Relaxed structures: In5Ga3As8

In In5Ga3As8, one Ga atom in 6 was replaced by Al, Si or Pb. All runs used one cell of 32 atoms, in which the atoms and the lattice relaxed.

In5Ga3As8 (R3), relaxed in r2SCAN:
{"group": "R3", "cell": {"a": 10.33, "c": 12.554}, "sites": [["As", "3a", 0, 0, 0.1452], ["As", "3a", 0, 0, 0.8674], ["As", "9b", 0.0356, 0.7672, 0.6141], ["As", "9b", 0.0754, 0.4005, 0.0464], ["Ga", "9b", 0.1082, 0.4001, 0.5531], ["In", "3a", 0, 0, 0.3524], ["In", "3a", 0, 0, 0.6591], ["In", "9b", 0.0475, 0.7751, 0.1118]]}

In5Ga3As8 (R3), relaxed in PBEsol:
{"group": "R3", "cell": {"a": 10.262, "c": 12.464}, "sites": [["As", "3a", 0, 0, 0.1434], ["As", "3a", 0, 0, 0.8718], ["As", "9b", 0.0338, 0.7664, 0.6147], ["As", "9b", 0.0718, 0.4037, 0.0448], ["Ga", "9b", 0.1081, 0.4008, 0.5531], ["In", "3a", 0, 0, 0.3528], ["In", "3a", 0, 0, 0.6616], ["In", "9b", 0.0518, 0.777, 0.1109]]}

Al substituting for Ga in In5Ga3As8 (R3), 1 in 6, relaxed in r2SCAN:
32
Lattice="5.1647 -2.9832 8.3711 -5.1629 -2.982 8.3705 0.0002 -5.9605 -8.3692" pbc="T T T"
As 0.006 -5.965 -6.543
In -0.005 -5.954 -3.945
As 1.572 -8.043 -0.661
As -2.583 -6.283 -0.659
As 1.01 -3.557 -0.664
In 0.005 -5.959 -0.094
In 2.6 -9.364 1.405
In -4.238 -6.512 1.406
In 1.655 -2.016 1.399
As 0.002 -5.961 2.521
Ga -0.95 -8.346 2.761
Ga 2.543 -5.595 2.761
Ga -1.593 -3.945 2.756
As 1.019 -9.524 3.525
As -3.589 -5.067 3.527
As 2.576 -3.301 3.523
As -2.457 -8.873 4.771
As 3.744 -6.631 4.778
As -1.294 -2.377 4.767
In 1.65 -7.978 5.594
In -2.569 -6.39 5.594
In 0.911 -3.523 5.584
As -0.001 -5.963 6.01
Ga -1.585 -9.912 6.946
Al 4.208 -5.365 6.947
Ga -2.631 -2.613 6.942
In 0.003 -5.964 8.611
As 2.711 -5.889 8.95
As -1.277 -8.35 8.96
As -1.414 -3.656 8.952
In 0.004 -5.968 12.458
As -0.003 -5.972 15.076

Al substituting for Ga in In5Ga3As8 (R3), 1 in 6, relaxed in PBEsol:
32
Lattice="5.1307 -2.9644 8.3129 -5.13 -2.9642 8.3125 -0.0002 -5.922 -8.3104" pbc="T T T"
As 0.007 -5.929 -6.518
In -0.005 -5.918 -3.91
As 1.006 -3.538 -0.656
As 1.549 -7.996 -0.648
As -2.563 -6.226 -0.646
In 0.006 -5.918 -0.06
In 2.582 -9.34 1.384
In -4.24 -6.453 1.386
In 1.678 -1.989 1.375
As 0.001 -5.924 2.56
Ga -0.948 -8.288 2.741
Ga 2.521 -5.566 2.739
Ga -1.577 -3.922 2.739
As 1.026 -9.474 3.509
As -3.581 -5.045 3.513
As 2.561 -3.264 3.505
As -2.44 -8.874 4.718
As 3.767 -6.561 4.72
As -1.333 -2.338 4.715
In 1.671 -7.911 5.545
In -2.556 -6.387 5.547
In 0.879 -3.484 5.537
As -0.001 -5.925 5.952
Ga -1.568 -9.846 6.896
Al 4.164 -5.318 6.894
Ga -2.615 -2.601 6.893
In 0 -5.928 8.562
As -1.317 -8.273 8.879
As 2.69 -5.912 8.871
As -1.356 -3.603 8.869
In 0.003 -5.932 12.403
As -0.003 -5.929 15.027

Si substituting for Ga in In5Ga3As8 (R3), 1 in 6, relaxed in r2SCAN:
32
Lattice="5.1399 -2.9637 8.3697 -5.1701 -2.9849 8.3808 -0.0033 -5.9733 -8.384" pbc="T T T"
As -0.014 -5.947 -6.538
In 0.014 -6.011 -3.934
As 1.548 -8.027 -0.675
As -2.616 -6.313 -0.671
As 0.887 -3.482 -0.714
In -0.04 -5.943 -0.106
In 2.572 -9.361 1.384
In -4.279 -6.503 1.388
In 1.626 -1.982 1.388
As 0 -5.978 2.509
Ga -0.942 -8.363 2.767
Ga 2.527 -5.593 2.763
Ga -1.558 -3.963 2.786
As 1.026 -9.543 3.529
As -3.598 -5.06 3.495
As 2.555 -3.288 3.508
As -2.454 -8.87 4.774
As 3.761 -6.625 4.804
As -1.272 -2.411 4.783
In 1.629 -7.967 5.586
In -2.617 -6.38 5.574
In 0.943 -3.546 5.606
As -0.037 -5.963 6.004
Ga -1.602 -9.916 6.941
Si 4.087 -5.3 6.914
Ga -2.588 -2.639 6.951
In -0.008 -5.958 8.606
As -1.356 -8.318 8.94
As 2.727 -5.887 8.941
As -1.417 -3.658 8.978
In -0.028 -5.96 12.474
As -0.01 -5.992 15.107

Si substituting for Ga in In5Ga3As8 (R3), 1 in 6, relaxed in PBEsol:
32
Lattice="5.1009 -2.9388 8.3068 -5.1365 -2.9641 8.3198 -0.0041 -5.9379 -8.3258" pbc="T T T"
As -0.02 -5.906 -6.519
In 0.014 -5.979 -3.906
As 1.515 -7.977 -0.664
As -2.599 -6.255 -0.658
As 0.878 -3.455 -0.706
In -0.04 -5.892 -0.072
In 2.543 -9.34 1.357
In 1.647 -1.948 1.359
As 0.001 -5.943 2.549
Ga -0.932 -8.309 2.748
Ga 2.511 -5.561 2.746
Ga -1.544 -3.943 2.766
As 1.04 -9.497 3.515
As -3.597 -5.034 3.473
As 2.535 -3.245 3.485
As -2.436 -8.87 4.717
As 3.789 -6.548 4.747
As -1.309 -2.375 4.728
In 1.651 -7.894 5.53
In -2.615 -6.377 5.524
In 0.916 -3.506 5.558
As -0.045 -5.924 5.922
Ga -1.587 -9.855 6.89
Si 4.032 -5.242 6.855
Ga -2.57 -2.622 6.902
In -0.007 -5.922 8.535
As -1.42 -8.225 8.844
As 2.708 -5.906 8.853
As -1.353 -3.603 8.894
In 0.807 -9.373 9.666
In -0.036 -5.916 12.421
As -0.011 -5.949 15.06

Pb substituting for Ga in In5Ga3As8 (R3), 1 in 6, relaxed in r2SCAN:
32
Lattice="5.109 -2.9545 8.4454 -5.217 -3.0343 8.4838 -0.015 -6.0392 -8.4826" pbc="T T T"
As -0.006 -6.049 -6.77
In 0.02 -6.172 -4.161
Ga -2.569 -8.544 -1.42
As 1.564 -8.084 -0.707
As 0.964 -3.576 -0.682
As -2.594 -6.256 -0.641
In -0.009 -5.981 -0.069
In 2.499 -9.441 1.407
In -4.298 -6.588 1.423
In 1.668 -2.039 1.367
As -0.076 -6.033 2.554
Ga 2.467 -5.676 2.709
Ga -1.01 -8.436 2.785
Ga -1.69 -4.07 2.957
As 2.533 -3.376 3.528
As 0.946 -9.625 3.557
As -3.714 -5.199 3.645
As 3.673 -6.881 4.55
As -2.533 -8.967 4.802
As -1.283 -2.439 4.864
In 1.566 -8.041 5.604
In -2.652 -6.507 5.698
In 0.926 -3.578 5.676
As -0.064 -6.013 6.133
Pb 3.832 -5.206 6.871
Ga -1.655 -9.946 7.005
In -0.103 -6.01 8.752
As -1.407 -8.395 9.03
As -1.469 -3.66 9.076
As 2.523 -5.969 9.311
In -0.098 -5.983 12.596
As 0.066 -5.748 15.212

Pb substituting for Ga in In5Ga3As8 (R3), 1 in 6, relaxed in PBEsol:
32
Lattice="5.0585 -2.9267 8.3708 -5.1801 -3.0163 8.4141 -0.0166 -6.0015 -8.4133" pbc="T T T"
As 0.003 -6.003 -6.804
In 0.031 -6.159 -4.176
Ga -2.53 -8.46 -1.39
As 1.523 -8.022 -0.693
As 0.876 -3.507 -0.696
As -2.569 -6.165 -0.604
In 0.003 -5.913 -0.016
In 2.47 -9.419 1.376
In -4.311 -6.511 1.395
As -0.074 -6.002 2.612
Ga 2.447 -5.658 2.685
Ga -0.99 -8.386 2.771
Ga -1.693 -4.071 2.957
As 2.5 -3.342 3.498
As 0.973 -9.59 3.551
As -3.729 -5.203 3.64
As 3.719 -6.811 4.486
As -2.508 -8.981 4.736
As -1.341 -2.389 4.799
In 1.591 -7.96 5.547
In 0.874 -3.53 5.62
In -2.659 -6.528 5.667
As -0.083 -5.974 6.061
Pb 3.669 -5.096 6.759
Ga -1.635 -9.887 6.943
In -0.094 -5.968 8.692
As -1.483 -8.292 8.919
As -1.391 -3.601 8.987
As 2.521 -6 9.209
In -3.478 -5.033 9.737
In -0.112 -5.95 12.523
As 0.074 -5.718 15.157
